Relaxed structures: Mg2AuCd

Films of Mg2AuCd with (110) faces were cut to different thicknesses. Each has the bulk's composition, and bare surfaces. The in-plane lattice was held at the bulk's, and all atoms relaxed.

The (110) surface of Mg2AuCd (Fm-3m), 4.7 Å film, relaxed in PBEsol (Quantum ESPRESSO):
8
Lattice="4.7124 0 0 0 6.6643 0 0 0 15.356" pbc="T T F"
Mg 0 1.535 6.413
Cd 2.356 3.332 6.39
Mg 0 5.129 6.413
Au 2.356 0 6.835
Au 0 3.332 8.521
Mg 2.356 1.797 8.943
Mg 2.356 4.867 8.943
Cd 0 0 8.966

The (110) surface of Mg2AuCd (Fm-3m), 7.1 Å film, relaxed in PBEsol (Quantum ESPRESSO):
12
Lattice="4.7124 0 0 0 6.6643 0 0 0 17.7121" pbc="T T F"
Cd 2.356 3.332 6.136
Mg 0 1.633 6.441
Mg 0 5.031 6.441
Au 2.356 0 6.772
Cd 0 0 8.856
Mg 2.356 1.801 8.856
Au 0 3.332 8.856
Mg 2.356 4.863 8.856
Au 2.356 0 10.94
Mg 0 1.633 11.271
Mg 0 5.031 11.271
Cd 2.356 3.332 11.576

The (110) surface of Mg2AuCd (Fm-3m), 9.4 Å film, relaxed in PBEsol (Quantum ESPRESSO):
16
Lattice="4.7124 0 0 0 6.6643 0 0 0 20.0681" pbc="T T F"
Cd 2.356 3.332 6.082
Mg 0 1.667 6.444
Mg 0 4.997 6.444
Au 2.356 0 6.751
Cd 0 0 8.81
Mg 2.356 1.768 8.812
Mg 2.356 4.896 8.812
Au 0 3.332 8.987
Au 2.356 0 11.081
Mg 0 1.564 11.257
Cd 2.356 3.332 11.258
Mg 0 5.101 11.257
Au 0 3.332 13.317
Mg 2.356 1.665 13.625
Mg 2.356 4.999 13.625
Cd 0 0 13.986
